Relaxed structures: Li3RhH6

In Li3RhH6, every Rh atom was replaced by Cr, Ni or Ga. Each began in the structure of Li3RhH6, and the atoms and the lattice relaxed within its symmetry.

Li3RhH6 (C2/m), relaxed in PBEsol (VASP):
{"group": "C2/m", "cell": {"a": 8.223, "b": 4.762, "c": 4.787, "beta": 124.6}, "sites": [["H", "4i", 0.2297, 0.5, 0.8336], ["H", "8j", 0.0592, 0.2592, 0.3286], ["Li", "2a", 0, 0, 0], ["Li", "4i", 0.2461, 0, 0.7337], ["Rh", "2d", 0, 0.5, 0.5]]}

Li3NiH6 (started in C2/m), relaxed in PBEsol (VASP) (doubtful: it relaxed to a cell whose proportions differ from the given one's by over 8%):
{"group": "R-3m", "cell": {"a": 4.474, "c": 13.422}, "sites": [["H", "18h", 0.0074, 0.5037, 0.2335], ["Li", "3a", 0, 0, 0], ["Li", "6c", 0, 0, 0.2114], ["Ni", "3b", 0, 0, 0.5]]}

Li3GaH6 (C2/m), relaxed in PBEsol (VASP):
{"group": "C2/m", "cell": {"a": 8.445, "b": 4.977, "c": 4.715, "beta": 122.94}, "sites": [["Ga", "2d", 0, 0.5, 0.5], ["H", "4i", 0.2303, 0.5, 0.8713], ["H", "8j", 0.0777, 0.2541, 0.3374], ["Li", "2a", 0, 0, 0], ["Li", "4i", 0.2491, 0.5, 0.2938]]}

Li3NiH6 (C2/m), held on the lattice of Li3RhH6, relaxed in r2SCAN (VASP):
{"group": "C2/m", "cell": {"a": 8.27, "b": 4.792, "c": 4.787, "beta": 124.47}, "sites": [["H", "4i", 0.2225, 0.5, 0.7852], ["H", "8j", 0.0364, 0.2678, 0.3124], ["Li", "2a", 0, 0, 0], ["Li", "4i", 0.2437, 0, 0.724], ["Ni", "2d", 0, 0.5, 0.5]]}

Li3NiH6 (C2/m), held on the lattice of Li3RhH6, relaxed in PBEsol (VASP):
{"group": "C2/m", "cell": {"a": 8.223, "b": 4.762, "c": 4.787, "beta": 124.6}, "sites": [["H", "4i", 0.2265, 0.5, 0.7725], ["H", "8j", 0.0279, 0.2666, 0.3026], ["Li", "2a", 0, 0, 0], ["Li", "4i", 0.2419, 0, 0.7287], ["Ni", "2d", 0, 0.5, 0.5]]}
